Trigonal RuNiCu9Al from first principles

The starting structure is that of Cu3Al (Fm-3m), with 1/3 of the Al replaced by Ru and 1/3 of the Al replaced by Ni in one ordered arrangement.

The geometry is from PBEsol (GPAW, 650 eV cutoff) under symmetry constraints. Single-point runs followed with the hybrid HSE06 (our DFT code). Values from the machine-learned potential PET-OMat-S follow a separate relaxation.

Computing times, on virtual CPUs of a shared AMD EPYC server
Method | k-points | One run
PBEsol (GPAW) | 9×9×3 | 98 s on 6 CPUs
r2SCAN (VASP) | 9×9×3 | not given
MS0 (VASP) | 9×9×3 | not given
HSE06 (our DFT code) | 9×9×3 | not given
PET-OMat-S | n/a | under 1 s on 1 CPU
One run is the wall time to compute the 12-atom cell from scratch, at fixed geometry with those k-points, plus any analysis of its bands, orbitals and charges, which differs between methods.

The properties listed below are for a state with no moment on Ni. HSE06 tends to make a metal's bands too wide and its moments too large, so a GGA is often nearer to measurement. The density of states is a broadened average over interpolated bands, and can be 20% or more from the value at the Fermi level itself.

Property | Method and value
Formation energy (eV/atom) | PBEsol gives 0.067, PET-OMat-S gives 0.063
Volume per atom (Å³) | PBEsol gives 11.76, PET-OMat-S gives 12.16
Density of states within 0.4 eV of E_F (states/eV per atom) | PBEsol gives 0.63, HSE06 gives 0.35

It has no band gap in PBEsol, and the states at the Fermi level are mainly Ru d and Cu d. It has none in HSE06 either.

At 0 K, PET-OMat-S finds almost no stiffness against one strain. In PBEsol it is unstable against its elements.

The crystal is trigonal (P3m1). Its primitive cell in fractional coordinates:
a, b, c = 4.043, 4.043, 9.968 Å; α, β, γ = 90°, 90°, 120°
Al 0.3333 0.6667 0.3288
Ni 0 0 0.9996
Cu 0.3333 0.6667 0.8303
Cu 0.6667 0.3333 0.924
Cu 0 0 0.7579
Cu 0 0 0.504
Cu 0.3333 0.6667 0.5764
Cu 0.6667 0.3333 0.418
Cu 0.6667 0.3333 0.1661
Cu 0 0 0.2448
Cu 0.3333 0.6667 0.078
Ru 0.6667 0.3333 0.6721